Crystal record: Zr2MoWFe8 (P3m1)

This crystal was built from HfWFe4 (P63mc; itself made from TaCr2 by substitution) by replacing 50% of the W by Mo in an ordered pattern, then replacing Hf by Zr.

Method
The geometry is from PBEsol (420 eV cutoff) under symmetry constraints. Values from the machine-learned potential PET-OMat-S follow a separate relaxation.

Computing times, on virtual CPUs of a shared Intel Xeon (Granite Rapids) server
Method | k-points | One run
PBEsol | 8×8×4 | 83 s on 12 CPUs
PET-OMat-S | n/a | under 1 s on 1 CPU
One run is the wall time to compute the 12-atom cell from scratch, at fixed geometry with those k-points, plus any analysis of its bands, orbitals and charges, which differs between methods.

Bulk Zr2MoWFe8 was computed with parallel spins. At its relaxed geometry under PBEsol, one antiparallel start ends within 15 meV per magnetic atom, so the true order is left open.

Structure
{"space_group": "P3m1 (No. 156)", "abc_angstrom": [4.719, 4.719, 7.813], "angles": [90, 90, 120], "sites": [["Fe", "3d", 0.1708, 0.3415, 0.7486], ["Fe", "3d", 0.3412, 0.1706, 0.2472], ["Fe", "1a", 0, 0, 0.9982], ["Fe", "1a", 0, 0, 0.4987], ["Zr", "1b", 0.3333, 0.6667, 0.4376], ["Zr", "1c", 0.6667, 0.3333, 0.9355], ["Mo", "1c", 0.6667, 0.3333, 0.5717], ["W", "1b", 0.3333, 0.6667, 0.0711]]}

Stability
At 0 K, PET-OMat-S finds no imaginary vibration in a supercell of 48 atoms.

Properties
Property | Method and value
Formation energy (eV/atom) | PET-OMat-S gives −0.075
Volume per atom (Å³) | PET-OMat-S gives 13.24
Bulk modulus (GPa) | PET-OMat-S gives 108